Relaxed structures: Pb2HfTiO6

In Pb2HfTiO6, every Hf atom was replaced by Zr, Nb or Sn. Each began in the structure of Pb2HfTiO6, and the atoms and the lattice relaxed within its symmetry.

Pb2HfTiO6 (P4/mmm), unstable to distortion according to a learned potential, relaxed in LDA (VASP):
{"group": "P4/mmm", "cell": {"a": 4.004, "c": 7.924}, "sites": [["Hf", "1c", 0.5, 0.5, 0], ["O", "2e", 0, 0.5, 0.5], ["O", "2f", 0, 0.5, 0], ["O", "2h", 0.5, 0.5, 0.2605], ["Pb", "2g", 0, 0, 0.2618], ["Ti", "1d", 0.5, 0.5, 0.5]]}

Pb2NbTiO6 (P4/mmm), relaxed in LDA (VASP):
{"group": "P4/mmm", "cell": {"a": 3.955, "c": 7.903}, "sites": [["Nb", "1c", 0.5, 0.5, 0], ["O", "2e", 0, 0.5, 0.5], ["O", "2f", 0, 0.5, 0], ["O", "2h", 0.5, 0.5, 0.2526], ["Pb", "2g", 0, 0, 0.2688], ["Ti", "1d", 0.5, 0.5, 0.5]]}

Pb2SnTiO6 (P4/mmm), unstable to distortion according to a learned potential, relaxed in LDA (VASP):
{"group": "P4/mmm", "cell": {"a": 3.977, "c": 7.904}, "sites": [["O", "2e", 0, 0.5, 0.5], ["O", "2f", 0, 0.5, 0], ["O", "2h", 0.5, 0.5, 0.2594], ["Pb", "2g", 0, 0, 0.2602], ["Sn", "1c", 0.5, 0.5, 0], ["Ti", "1d", 0.5, 0.5, 0.5]]}
